In3GaAl2As2Sb4 (C2)

In3GaAl2As2Sb4 was modelled from In2AlAsSb2 (F222; itself made from InSb by substitution) by replacing 25% of the In by Ga in an ordered pattern.

VASP relaxed the cell in r2SCAN, with PBE PAW potentials (Al, Ga_d, As, In_d, Sb), a 450 eV cutoff, Gaussian smearing of 0.1 eV. A copy was also relaxed with PBEsol (VASP) and the machine-learned potential MACE-MPA-0.

Computing times, on virtual CPUs of a shared server
Method | k-points | One run
r2SCAN (VASP) | 10×4×4 | 3.1 min on 6 CPUs
PBEsol (VASP) | 10×4×4 | 3 min on 2 CPUs
MACE-MPA-0 | n/a | under 1 s on 1 CPU
One run is the wall time to compute the 12-atom cell from scratch, at fixed geometry with those k-points, plus any analysis of its bands, orbitals and charges, which differs between methods.

A machine-learned potential finds that this structure, once disturbed, distorts and gains at least 10 meV per atom. The density of states is a broadened average over interpolated bands, and can be 20% or more from the value at the Fermi level itself.

Method | Formation energy (eV/atom) | Volume per atom (Å³) | Bulk modulus (GPa) | Density of states within 0.4 eV of E_F (states/eV per atom)
r2SCAN | 0.028 | 23.98 | n/a | 0.36
PBEsol | 0.015 | 23.35 | n/a | 0.38
MACE-MPA-0 | 0.032 | 24.52 | 50 | n/a

It has no band gap in r2SCAN.

At 0 K, MACE-MPA-0 finds it unstable, with imaginary vibration in a supercell of 48 atoms (down to 118i cm⁻¹). In r2SCAN it is unstable against its elements.

The crystal is monoclinic (C2). Its primitive cell in extended XYZ format, in Å:
12
Lattice="-3.1448 0.0034 0 0.0083 -7.7625 0 -0.0041 3.8813 11.7895" pbc="T T T"
Al -2.352 -5.819 5.882
Al -0.784 -1.94 5.825
As -0.08 -7.679 0.116
As -1.48 -3.963 0.116
Ga -0.78 -5.821 1.83
In -2.357 -1.938 1.827
In -0.788 1.941 9.996
In -2.357 -1.938 9.988
Sb -0.034 -3.942 4
Sb -1.534 0.062 4
Sb -1.565 -3.865 7.683
Sb -0.004 -0.015 7.683